Relaxed structures: TiPtSn

In TiPtSn, one Ti atom in 8 was replaced by V or Ta. All runs used one cell of 24 atoms, in which the atoms and the lattice relaxed.

V substituting for Ti in TiPtSn (F-43m), 1 in 8, spin-polarized, relaxed in PBEsol (VASP):
{"group": "F-43m", "cell": {"a": 12.297}, "sites": [["Pt", "16e", 0.1247, 0.1247, 0.1247], ["Pt", "16e", 0.125, 0.125, 0.625], ["Sn", "4c", 0.25, 0.25, 0.25], ["Sn", "4d", 0.25, 0.25, 0.75], ["Sn", "24f", 0, 0, 0.2494], ["Ti", "4b", 0, 0, 0.5], ["Ti", "24g", 0.0004, 0.25, 0.75], ["V", "4a", 0, 0, 0]]}

Ta substituting for Ti in TiPtSn (F-43m), 1 in 8, relaxed in PBEsol (VASP):
{"group": "F-43m", "cell": {"a": 12.328}, "sites": [["Pt", "16e", 0.124, 0.124, 0.876], ["Pt", "16e", 0.1253, 0.1253, 0.3747], ["Sn", "4c", 0.25, 0.25, 0.25], ["Sn", "4d", 0.25, 0.25, 0.75], ["Sn", "24f", 0, 0, 0.252], ["Ta", "4a", 0, 0, 0], ["Ti", "4b", 0, 0, 0.5], ["Ti", "24g", 0.0001, 0.25, 0.25]]}
